Relaxed structures: ZnO

In ZnO, one Zn atom in 18 was replaced by Se or Te. All runs used one cell of 36 atoms, in which the atoms and the lattice relaxed.

Se substituting for Zn in ZnO (P63mc), 1 in 18, relaxed in HSE06 (our DFT code):
{"group": "R3m", "cell": {"a": 9.79, "c": 15.928}, "sites": [["O", "3a", 0, 0, 0.3291], ["O", "3a", 0, 0, 0.6552], ["O", "3a", 0, 0, 0.9393], ["O", "9b", 0.0976, 0.5488, 0.8202], ["O", "9b", 0.1004, 0.5502, 0.4784], ["O", "9b", 0.1094, 0.5547, 0.1545], ["O", "18c", 0.0027, 0.3345, 0.9837], ["Se", "3a", 0, 0, 0.1407], ["Zn", "3a", 0, 0, 0.4525], ["Zn", "3a", 0, 0, 0.7901], ["Zn", "9b", 0.1087, 0.5544, 0.6063], ["Zn", "9b", 0.1094, 0.2187, 0.2825], ["Zn", "9b", 0.1105, 0.2209, 0.6143], ["Zn", "18c", 0.001, 0.3387, 0.108]]}

Se substituting for Zn in ZnO (P63mc), 1 in 18, relaxed in PBEsol (our DFT code):
{"group": "R3m", "cell": {"a": 9.736, "c": 15.876}, "sites": [["O", "3a", 0, 0, 0.329], ["O", "3a", 0, 0, 0.6566], ["O", "3a", 0, 0, 0.9397], ["O", "9b", 0.0942, 0.5471, 0.8204], ["O", "9b", 0.1002, 0.5501, 0.4789], ["O", "9b", 0.1096, 0.5548, 0.1552], ["O", "18c", 0.0026, 0.3345, 0.9837], ["Se", "3a", 0, 0, 0.1395], ["Zn", "3a", 0, 0, 0.4523], ["Zn", "3a", 0, 0, 0.7898], ["Zn", "9b", 0.1081, 0.5541, 0.6066], ["Zn", "9b", 0.1091, 0.2182, 0.2817], ["Zn", "9b", 0.1102, 0.2204, 0.6144], ["Zn", "18c", 0.001, 0.3396, 0.1075]]}

Se substituting for Zn in ZnO (P63mc), 1 in 18, relaxed in r2SCAN (our DFT code):
{"group": "R3m", "cell": {"a": 9.752, "c": 15.877}, "sites": [["O", "3a", 0, 0, 0.3231], ["O", "3a", 0, 0, 0.6049], ["O", "3a", 0, 0, 0.9962], ["O", "9b", 0.0943, 0.5471, 0.4871], ["O", "9b", 0.0997, 0.5499, 0.1451], ["O", "9b", 0.1095, 0.5548, 0.8219], ["O", "18c", 0.0028, 0.3346, 0.6503], ["Se", "3a", 0, 0, 0.8063], ["Zn", "3a", 0, 0, 0.1195], ["Zn", "3a", 0, 0, 0.4569], ["Zn", "9b", 0.1082, 0.5541, 0.273], ["Zn", "9b", 0.1091, 0.2182, 0.9488], ["Zn", "9b", 0.1103, 0.2207, 0.2813], ["Zn", "18c", 0.0012, 0.3396, 0.7743]]}

Se substituting for Zn in ZnO (P63mc), 1 in 18, relaxed in BEEF-vdW (VASP):
{"group": "R3m", "cell": {"a": 9.946, "c": 16.278}, "sites": [["O", "3a", 0, 0, 0.3285], ["O", "3a", 0, 0, 0.6547], ["O", "3a", 0, 0, 0.943], ["O", "9b", 0.0954, 0.5477, 0.8209], ["O", "9b", 0.1016, 0.5508, 0.4792], ["O", "9b", 0.1094, 0.5547, 0.1544], ["O", "18c", 0.0024, 0.3342, 0.984], ["Se", "3a", 0, 0, 0.1403], ["Zn", "3a", 0, 0, 0.4516], ["Zn", "3a", 0, 0, 0.7874], ["Zn", "9b", 0.1093, 0.5546, 0.6068], ["Zn", "9b", 0.1096, 0.2192, 0.2824], ["Zn", "9b", 0.1107, 0.2213, 0.6132], ["Zn", "18c", 0.0004, 0.3384, 0.1076]]}

Se substituting for Zn in ZnO (P63mc), 1 in 18, relaxed in r2SCAN+SOC (our DFT code):
{"group": "R3m", "cell": {"a": 9.752, "c": 15.876}, "sites": [["O", "3a", 0, 0, 0.3295], ["O", "3a", 0, 0, 0.6564], ["O", "3a", 0, 0, 0.9384], ["O", "9b", 0.0941, 0.5471, 0.8204], ["O", "9b", 0.0998, 0.5499, 0.4785], ["O", "9b", 0.1096, 0.5548, 0.1552], ["O", "18c", 0.0028, 0.3346, 0.9836], ["Se", "3a", 0, 0, 0.1397], ["Zn", "3a", 0, 0, 0.4528], ["Zn", "3a", 0, 0, 0.7902], ["Zn", "9b", 0.1082, 0.5541, 0.6063], ["Zn", "9b", 0.1091, 0.2183, 0.2821], ["Zn", "9b", 0.1103, 0.2207, 0.6146], ["Zn", "18c", 0.0012, 0.3396, 0.1077]]}

Te substituting for Zn in ZnO (P63mc), 1 in 18, relaxed in HSE06 (our DFT code):
36
Lattice="-0.0341 -5.6813 -5.3338 4.9003 2.8292 -5.2909 4.9372 -2.8111 5.3338" pbc="T T T"
O 6.472 -3.728 -8.653
O 3.228 -3.774 -8.63
O 4.868 -0.955 -8.244
O 7.717 -4.972 -6.19
O 1.69 -4.816 -6.1
O 4.799 -4.717 -5.949
O 3.261 -1.883 -5.92
O 6.526 -1.906 -5.866
O 4.873 0.957 -5.866
Zn 6.509 -3.823 -5.303
Zn 3.261 -3.745 -5.266
Zn 4.886 -0.944 -5.279
O 4.863 -6.619 -3.348
O 3.254 -3.781 -3.264
O 6.544 -3.776 -3.296
O 8.206 -0.991 -3.319
O 1.613 -0.94 -3.264
O 4.907 -0.932 -3.263
Zn 4.898 -4.725 -2.77
Zn 8.115 -4.741 -2.576
Zn 3.265 -1.88 -2.647
Zn 6.552 -1.881 -2.615
Zn 4.907 0.967 -2.615
Zn 1.689 -4.764 -2.534
O 4.873 -4.588 -0.766
O 3.256 -1.886 -0.645
O 6.512 -1.944 -0.615
Zn 3.223 -3.745 0.004
Zn 1.629 -0.985 0.004
Zn 4.911 -0.93 -0.042
Zn 8.142 -0.911 0.031
Zn 6.586 -3.762 0.068
Te 5.287 -6.375 0.263
Zn 3.246 -1.891 2.602
Zn 6.556 -1.855 2.564
Zn 4.917 -4.615 2.8

Te substituting for Zn in ZnO (P63mc), 1 in 18, relaxed in PBEsol (our DFT code):
36
Lattice="-0.0241 -5.6453 -5.3201 4.8675 2.8103 -5.2851 4.9011 -2.8018 5.3201" pbc="T T T"
O 3.221 -3.754 -8.617
O 6.439 -3.714 -8.636
O 4.832 -0.956 -8.213
O 7.725 -4.917 -6.166
O 1.704 -4.806 -6.098
O 4.788 -4.689 -5.943
O 3.236 -1.877 -5.911
O 6.48 -1.899 -5.861
O 4.839 0.944 -5.861
Zn 6.478 -3.799 -5.288
Zn 3.246 -3.732 -5.257
Zn 4.851 -0.945 -5.265
O 4.838 -6.583 -3.352
O 3.231 -3.761 -3.266
O 6.504 -3.753 -3.297
O 8.147 -0.986 -3.316
O 1.602 -0.939 -3.266
O 4.876 -0.93 -3.264
Zn 4.869 -4.701 -2.767
Zn 8.047 -4.731 -2.564
Zn 3.244 -1.872 -2.645
Zn 6.507 -1.873 -2.611
Zn 4.875 0.954 -2.611
Zn 1.684 -4.74 -2.527
O 4.834 -4.541 -0.778
O 3.239 -1.875 -0.653
O 6.478 -1.928 -0.623
Zn 3.197 -3.72 0.009
Zn 1.621 -0.989 0.009
Zn 4.881 -0.927 -0.045
Zn 8.093 -0.91 0.032
Zn 6.536 -3.743 0.064
Te 5.234 -6.355 0.265
Zn 3.227 -1.882 2.594
Zn 6.507 -1.853 2.553
Zn 4.882 -4.591 2.793

Te substituting for Zn in ZnO (P63mc), 1 in 18, relaxed in r2SCAN (our DFT code):
36
Lattice="-0.0276 -5.6557 -5.3223 4.8748 2.8145 -5.2832 4.9118 -2.804 5.3223" pbc="T T T"
O 3.225 -3.756 -8.617
O 6.448 -3.71 -8.642
O 4.845 -0.954 -8.201
O 7.656 -4.97 -6.202
O 1.692 -4.81 -6.102
O 4.777 -4.695 -5.94
O 3.243 -1.878 -5.904
O 6.493 -1.904 -5.852
O 4.846 0.949 -5.852
Zn 6.482 -3.81 -5.29
Zn 3.242 -3.735 -5.252
Zn 4.861 -0.945 -5.263
O 4.848 -6.592 -3.354
O 3.241 -3.764 -3.259
O 6.519 -3.759 -3.295
O 8.171 -0.99 -3.32
O 1.609 -0.938 -3.259
O 4.89 -0.927 -3.257
Zn 4.88 -4.706 -2.771
Zn 8.07 -4.731 -2.56
Zn 3.256 -1.871 -2.643
Zn 6.527 -1.872 -2.608
Zn 4.891 0.963 -2.608
Zn 1.689 -4.745 -2.521
O 4.841 -4.56 -0.78
O 3.245 -1.877 -0.649
O 6.483 -1.946 -0.617
Zn 4.894 -0.925 -0.051
Zn 3.207 -3.726 0.004
Zn 1.625 -0.986 0.004
Zn 8.102 -0.911 0.032
Zn 6.546 -3.755 0.07
Te 5.245 -6.362 0.269
Zn 3.238 -1.881 2.586
Zn 6.525 -1.851 2.552
Zn 4.896 -4.595 2.801

Te substituting for Zn in ZnO (P63mc), 1 in 18, relaxed in BEEF-vdW (VASP):
36
Lattice="-0.0325 -5.7794 -5.4385 4.9798 2.8751 -5.3937 5.0213 -2.8616 5.4385" pbc="T T T"
O 3.282 -3.846 -8.802
O 6.583 -3.809 -8.813
O 4.951 -0.973 -8.446
O 7.901 -5.03 -6.274
O 1.739 -4.923 -6.215
O 4.891 -4.805 -6.068
O 3.316 -1.917 -6.052
O 6.628 -1.942 -5.99
O 4.95 0.964 -5.99
Zn 6.619 -3.889 -5.404
Zn 3.322 -3.814 -5.375
Zn 4.962 -0.966 -5.377
O 4.949 -6.734 -3.405
O 6.65 -3.843 -3.363
O 8.332 -1.003 -3.374
O 3.304 -3.848 -3.338
O 1.637 -0.961 -3.338
O 4.984 -0.954 -3.331
Zn 4.976 -4.805 -2.812
Zn 3.315 -1.917 -2.698
Zn 6.654 -1.92 -2.664
Zn 4.982 0.976 -2.664
Zn 1.72 -4.855 -2.588
Zn 8.25 -4.829 -2.636
O 4.945 -4.64 -0.777
O 3.309 -1.92 -0.659
O 6.623 -1.97 -0.63
Zn 3.266 -3.806 0.015
Zn 1.655 -1.015 0.015
Zn 4.987 -0.952 -0.03
Zn 8.281 -0.932 0.035
Zn 6.698 -3.824 0.064
Te 5.377 -6.487 0.247
Zn 6.666 -1.897 2.627
Zn 3.308 -1.921 2.678
Zn 4.995 -4.691 2.851

Te substituting for Zn in ZnO (P63mc), 1 in 18, relaxed in r2SCAN+SOC (our DFT code):
36
Lattice="-0.0263 -5.6556 -5.3214 4.875 2.8146 -5.2837 4.911 -2.8051 5.3214" pbc="T T T"
O 3.226 -3.757 -8.617
O 6.45 -3.712 -8.641
O 4.845 -0.954 -8.195
O 7.668 -4.964 -6.198
O 1.698 -4.811 -6.102
O 4.782 -4.696 -5.941
O 3.241 -1.88 -5.901
O 6.494 -1.905 -5.851
O 4.846 0.949 -5.851
Zn 6.484 -3.81 -5.29
Zn 3.245 -3.738 -5.254
Zn 4.86 -0.945 -5.265
O 4.849 -6.592 -3.354
O 3.24 -3.765 -3.261
O 6.519 -3.76 -3.295
O 8.17 -0.99 -3.32
O 1.608 -0.939 -3.261
O 4.889 -0.928 -3.259
Zn 4.88 -4.707 -2.77
Zn 8.069 -4.733 -2.559
Zn 3.255 -1.872 -2.645
Zn 6.526 -1.873 -2.61
Zn 4.889 0.962 -2.61
Zn 1.689 -4.746 -2.52
O 4.842 -4.556 -0.781
O 3.245 -1.878 -0.651
O 6.484 -1.943 -0.62
Zn 4.893 -0.926 -0.052
Zn 3.208 -3.726 0.004
Zn 1.626 -0.986 0.004
Zn 8.102 -0.911 0.031
Zn 6.545 -3.752 0.067
Te 5.244 -6.364 0.272
Zn 3.237 -1.882 2.586
Zn 6.524 -1.852 2.552
Zn 4.894 -4.596 2.801
